Orthorhombic Al5AsSb4 from first principles

This crystal was derived from Ga5AsSb4 (Imm2; itself made from GaSb by substitution) by replacing Ga by Al.

Method
The geometry is from PBE (VASP, 450 eV cutoff) under symmetry constraints. Values from the machine-learned potential SevenNet-0+D3(BJ) follow a separate relaxation.

Computing times, on virtual CPUs of a shared server
Method | k-points | One run
PBE (VASP) | 5×5×5 | 1.8 min on 1 CPU
SevenNet-0+D3(BJ) | n/a | under 1 s on 1 CPU
One run is the wall time to compute the 10-atom cell from scratch, at fixed geometry with those k-points, plus any analysis of its bands, orbitals and charges, which differs between methods.

In PBE, the valence edge lies off the points of symmetry and was only roughly located, which at times puts the hole mass 10% or more off.

Structure
The crystal is orthorhombic (Imm2). Its primitive cell in fractional coordinates:
a, b, c = 4.346, 6.113, 11.476 Å; α, β, γ = 74.55°, 100.92°, 90°
Al 0.2998 0.694 0.5995
Al 0.9073 0.0854 0.8146
Al 0.5 0.5268 0
Al 0.0927 0.9 0.1854
Al 0.7002 0.2935 0.4005
As 0 0.7491 0
Sb 0.8033 0.9464 0.6065
Sb 0.4032 0.3477 0.8064
Sb 0.5968 0.1541 0.1936
Sb 0.1967 0.5529 0.3935

Properties
Band gap (eV): PBE gives 0.91
Formation energy (eV/atom): PBE gives −0.214, SevenNet-0+D3(BJ) gives −0.157
Volume per atom (Å³): PBE gives 28.81, SevenNet-0+D3(BJ) gives 27.67
Bulk modulus (GPa): SevenNet-0+D3(BJ) gives 58
Harmonic-mean electron mass (m_e): PBE gives 0.109
Harmonic-mean hole mass (m_e): PBE gives 0.31

In PBE the gap is nearly direct; the valence edge is mainly Sb p.

Stability
At 0 K, SevenNet-0+D3(BJ) finds no imaginary vibration in a supercell of 80 atoms.